Relaxed structures: MgBe2ZnS4

Biaxial strain was applied to MgBe2ZnS4 in the (001) plane. Positive strain is tensile. The atoms and the rest of the lattice relaxed, so that the only stress is the imposed one.

MgBe2ZnS4 (P-42m), relaxed in HSE06 (our DFT code):
{"group": "P-42m", "cell": {"a": 5.14, "c": 5.325}, "sites": [["Be", "2f", 0, 0.5, 0.5], ["Mg", "1d", 0.5, 0.5, 0], ["S", "4n", 0.2457, 0.2457, 0.2844], ["Zn", "1a", 0, 0, 0]]}

MgBe2ZnS4 (P-42m), relaxed in SOGGA (VASP):
{"group": "P-42m", "cell": {"a": 5.099, "c": 5.285}, "sites": [["Be", "2f", 0, 0.5, 0.5], ["Mg", "1d", 0.5, 0.5, 0], ["S", "4n", 0.2442, 0.2442, 0.2846], ["Zn", "1a", 0, 0, 0]]}

MgBe2ZnS4 (P-42m), relaxed in LDA (GPAW):
{"group": "P-42m", "cell": {"a": 5.069, "c": 5.24}, "sites": [["Be", "2f", 0, 0.5, 0.5], ["Mg", "1d", 0.5, 0.5, 0], ["S", "4n", 0.244, 0.244, 0.2833], ["Zn", "1a", 0, 0, 0]]}

MgBe2ZnS4 (P-42m), relaxed in rSCAN (GPAW):
{"group": "P-42m", "cell": {"a": 5.144, "c": 5.306}, "sites": [["Be", "2f", 0, 0.5, 0.5], ["Mg", "1d", 0.5, 0.5, 0], ["S", "4n", 0.2449, 0.2449, 0.2823], ["Zn", "1a", 0, 0, 0]]}

MgBe2ZnS4 (P-42m), relaxed in B3PW91 (VASP):
{"group": "P-42m", "cell": {"a": 5.15, "c": 5.329}, "sites": [["Be", "2f", 0, 0.5, 0.5], ["Mg", "1d", 0.5, 0.5, 0], ["S", "4n", 0.2458, 0.2458, 0.2841], ["Zn", "1a", 0, 0, 0]]}

MgBe2ZnS4 (P-42m), -1% biaxial strain in the (001) plane, relaxed in HSE06 (our DFT code):
{"group": "P-42m", "cell": {"a": 5.089, "c": 5.375}, "sites": [["Be", "2f", 0, 0.5, 0.5], ["Mg", "1d", 0.5, 0.5, 0], ["S", "4n", 0.2458, 0.2458, 0.2845], ["Zn", "1a", 0, 0, 0]]}

MgBe2ZnS4 (P-42m), -1% biaxial strain in the (001) plane, relaxed in PBEsol (our DFT code):
{"group": "P-42m", "cell": {"a": 5.061, "c": 5.347}, "sites": [["Be", "2f", 0, 0.5, 0.5], ["Mg", "1d", 0.5, 0.5, 0], ["S", "4n", 0.2445, 0.2445, 0.2844], ["Zn", "1a", 0, 0, 0]]}

MgBe2ZnS4 (P-42m), -1% biaxial strain in the (001) plane, relaxed in r2SCAN (our DFT code):
{"group": "P-42m", "cell": {"a": 5.094, "c": 5.365}, "sites": [["Be", "2f", 0, 0.5, 0.5], ["Mg", "1d", 0.5, 0.5, 0], ["S", "4n", 0.2452, 0.2452, 0.2829], ["Zn", "1a", 0, 0, 0]]}

MgBe2ZnS4 (P-42m), -1% biaxial strain in the (001) plane, relaxed in SOGGA (VASP):
{"group": "P-42m", "cell": {"a": 5.048, "c": 5.339}, "sites": [["Be", "2f", 0, 0.5, 0.5], ["Mg", "1d", 0.5, 0.5, 0], ["S", "4n", 0.2444, 0.2444, 0.2846], ["Zn", "1a", 0, 0, 0]]}

MgBe2ZnS4 (P-42m), -1% biaxial strain in the (001) plane, relaxed in rSCAN (GPAW):
{"group": "P-42m", "cell": {"a": 5.092, "c": 5.357}, "sites": [["Be", "2f", 0, 0.5, 0.5], ["Mg", "1d", 0.5, 0.5, 0], ["S", "4n", 0.245, 0.245, 0.2824], ["Zn", "1a", 0, 0, 0]]}

MgBe2ZnS4 (P-42m), +1% biaxial strain in the (001) plane, relaxed in HSE06 (our DFT code):
{"group": "P-42m", "cell": {"a": 5.191, "c": 5.273}, "sites": [["Be", "2f", 0, 0.5, 0.5], ["Mg", "1d", 0.5, 0.5, 0], ["S", "4n", 0.2456, 0.2456, 0.2844], ["Zn", "1a", 0, 0, 0]]}

MgBe2ZnS4 (P-42m), +1% biaxial strain in the (001) plane, relaxed in PBEsol (our DFT code):
{"group": "P-42m", "cell": {"a": 5.164, "c": 5.241}, "sites": [["Be", "2f", 0, 0.5, 0.5], ["Mg", "1d", 0.5, 0.5, 0], ["S", "4n", 0.2443, 0.2443, 0.2843], ["Zn", "1a", 0, 0, 0]]}

MgBe2ZnS4 (P-42m), +1% biaxial strain in the (001) plane, relaxed in r2SCAN (our DFT code):
{"group": "P-42m", "cell": {"a": 5.197, "c": 5.262}, "sites": [["Be", "2f", 0, 0.5, 0.5], ["Mg", "1d", 0.5, 0.5, 0], ["S", "4n", 0.245, 0.245, 0.2828], ["Zn", "1a", 0, 0, 0]]}

MgBe2ZnS4 (P-42m), +1% biaxial strain in the (001) plane, relaxed in SOGGA (VASP):
{"group": "P-42m", "cell": {"a": 5.15, "c": 5.23}, "sites": [["Be", "2f", 0, 0.5, 0.5], ["Mg", "1d", 0.5, 0.5, 0], ["S", "4n", 0.2441, 0.2441, 0.2846], ["Zn", "1a", 0, 0, 0]]}

MgBe2ZnS4 (P-42m), +1% biaxial strain in the (001) plane, relaxed in rSCAN (GPAW):
{"group": "P-42m", "cell": {"a": 5.195, "c": 5.253}, "sites": [["Be", "2f", 0, 0.5, 0.5], ["Mg", "1d", 0.5, 0.5, 0], ["S", "4n", 0.2448, 0.2448, 0.2823], ["Zn", "1a", 0, 0, 0]]}

MgBe2ZnS4 (P-42m), +2% biaxial strain in the (001) plane, relaxed in HSE06 (our DFT code):
{"group": "P-42m", "cell": {"a": 5.243, "c": 5.22}, "sites": [["Be", "2f", 0, 0.5, 0.5], ["Mg", "1d", 0.5, 0.5, 0], ["S", "4n", 0.2455, 0.2455, 0.2843], ["Zn", "1a", 0, 0, 0]]}

MgBe2ZnS4 (P-42m), +2% biaxial strain in the (001) plane, relaxed in PBEsol (our DFT code):
{"group": "P-42m", "cell": {"a": 5.215, "c": 5.185}, "sites": [["Be", "2f", 0, 0.5, 0.5], ["Mg", "1d", 0.5, 0.5, 0], ["S", "4n", 0.2441, 0.2441, 0.2843], ["Zn", "1a", 0, 0, 0]]}

MgBe2ZnS4 (P-42m), +2% biaxial strain in the (001) plane, relaxed in r2SCAN (our DFT code):
{"group": "P-42m", "cell": {"a": 5.248, "c": 5.208}, "sites": [["Be", "2f", 0, 0.5, 0.5], ["Mg", "1d", 0.5, 0.5, 0], ["S", "4n", 0.2449, 0.2449, 0.2827], ["Zn", "1a", 0, 0, 0]]}

MgBe2ZnS4 (P-42m), +2% biaxial strain in the (001) plane, relaxed in SOGGA (VASP):
{"group": "P-42m", "cell": {"a": 5.201, "c": 5.173}, "sites": [["Be", "2f", 0, 0.5, 0.5], ["Mg", "1d", 0.5, 0.5, 0], ["S", "4n", 0.244, 0.244, 0.2846], ["Zn", "1a", 0, 0, 0]]}

MgBe2ZnS4 (P-42m), +2% biaxial strain in the (001) plane, relaxed in LDA (GPAW):
{"group": "P-42m", "cell": {"a": 5.171, "c": 5.13}, "sites": [["Be", "2f", 0, 0.5, 0.5], ["Mg", "1d", 0.5, 0.5, 0], ["S", "4n", 0.2437, 0.2437, 0.2832], ["Zn", "1a", 0, 0, 0]]}

MgBe2ZnS4 (P-42m), +2% biaxial strain in the (001) plane, relaxed in rSCAN (GPAW):
{"group": "P-42m", "cell": {"a": 5.247, "c": 5.199}, "sites": [["Be", "2f", 0, 0.5, 0.5], ["Mg", "1d", 0.5, 0.5, 0], ["S", "4n", 0.2447, 0.2447, 0.2823], ["Zn", "1a", 0, 0, 0]]}

MgBe2ZnS4 (P-42m), +2% biaxial strain in the (001) plane, relaxed in B3PW91 (VASP):
{"group": "P-42m", "cell": {"a": 5.253, "c": 5.225}, "sites": [["Be", "2f", 0, 0.5, 0.5], ["Mg", "1d", 0.5, 0.5, 0], ["S", "4n", 0.2456, 0.2456, 0.284], ["Zn", "1a", 0, 0, 0]]}

MgBe2ZnS4 (P-42m), +2% biaxial strain in the (001) plane, other dimensions held, relaxed in HSE06 (our DFT code):
{"group": "P-42m", "cell": {"a": 5.243, "c": 5.325}, "sites": [["Be", "2f", 0, 0.5, 0.5], ["Mg", "1d", 0.5, 0.5, 0], ["S", "4n", 0.2456, 0.2456, 0.284], ["Zn", "1a", 0, 0, 0]]}

MgBe2ZnS4 (P-42m), +2% biaxial strain in the (001) plane, other dimensions held, relaxed in PBEsol (our DFT code):
{"group": "P-42m", "cell": {"a": 5.215, "c": 5.295}, "sites": [["Be", "2f", 0, 0.5, 0.5], ["Mg", "1d", 0.5, 0.5, 0], ["S", "4n", 0.2442, 0.2442, 0.2839], ["Zn", "1a", 0, 0, 0]]}

MgBe2ZnS4 (P-42m), +2% biaxial strain in the (001) plane, other dimensions held, relaxed in r2SCAN (our DFT code):
{"group": "P-42m", "cell": {"a": 5.248, "c": 5.315}, "sites": [["Be", "2f", 0, 0.5, 0.5], ["Mg", "1d", 0.5, 0.5, 0], ["S", "4n", 0.2449, 0.2449, 0.2823], ["Zn", "1a", 0, 0, 0]]}

MgBe2ZnS4 (P-42m), +2% biaxial strain in the (001) plane, other dimensions held, relaxed in SOGGA (VASP):
{"group": "P-42m", "cell": {"a": 5.201, "c": 5.285}, "sites": [["Be", "2f", 0, 0.5, 0.5], ["Mg", "1d", 0.5, 0.5, 0], ["S", "4n", 0.244, 0.244, 0.2841], ["Zn", "1a", 0, 0, 0]]}

MgBe2ZnS4 (P-42m), +2% biaxial strain in the (001) plane, other dimensions held, relaxed in rSCAN (GPAW):
{"group": "P-42m", "cell": {"a": 5.247, "c": 5.306}, "sites": [["Be", "2f", 0, 0.5, 0.5], ["Mg", "1d", 0.5, 0.5, 0], ["S", "4n", 0.2447, 0.2447, 0.2818], ["Zn", "1a", 0, 0, 0]]}
